Relaxed structures: Co3Sn2S2

One point defect at a time was put into Co3Sn2S2: S vacancy; Sn-on-Co antisite; Co-on-Sn antisite (6-fold site). The perfect cell has 28 atoms. Its lattice was held, and the atoms relaxed.

A neutral Sn-on-Co antisite in Co3Sn2S2 (R-3m), 28-atom cell, spin-polarized, relaxed in PBEsol (VASP):
{"group": "C2/m", "cell": {"a": 10.596, "b": 10.577, "c": 7.486, "beta": 90.15}, "sites": [["Co", "2a", 0, 0, 0], ["Co", "4f", 0.25, 0.25, 0.5], ["Co", "8j", 0.1262, 0.1251, 0.2524], ["Co", "8j", 0.1289, 0.3736, 0.2419], ["S", "4i", 0.026, 0.5, 0.6722], ["S", "4i", 0.0295, 0, 0.7129], ["S", "8j", 0.216, 0.253, 0.7809], ["Sn", "2b", 0, 0.5, 0], ["Sn", "4g", 0, 0.2348, 0], ["Sn", "4h", 0, 0.2459, 0.5], ["Sn", "4i", 0.2318, 0, 0.9885], ["Sn", "4i", 0.2457, 0, 0.5053]]}

A neutral Co-on-Sn antisite (6-fold site) in Co3Sn2S2 (R-3m), 28-atom cell, spin-polarized, relaxed in PBEsol (VASP):
{"group": "R-3m", "cell": {"a": 10.577, "c": 12.989}, "sites": [["Co", "3a", 0, 0, 0], ["Co", "18g", 0, 0.2515, 0.5], ["Co", "18h", 0.0826, 0.1651, 0.1729], ["S", "6c", 0, 0, 0.286], ["S", "18h", 0.0106, 0.5053, 0.7198], ["Sn", "3b", 0, 0, 0.5], ["Sn", "9d", 0, 0.5, 0.5], ["Sn", "9e", 0, 0.5, 0]]}
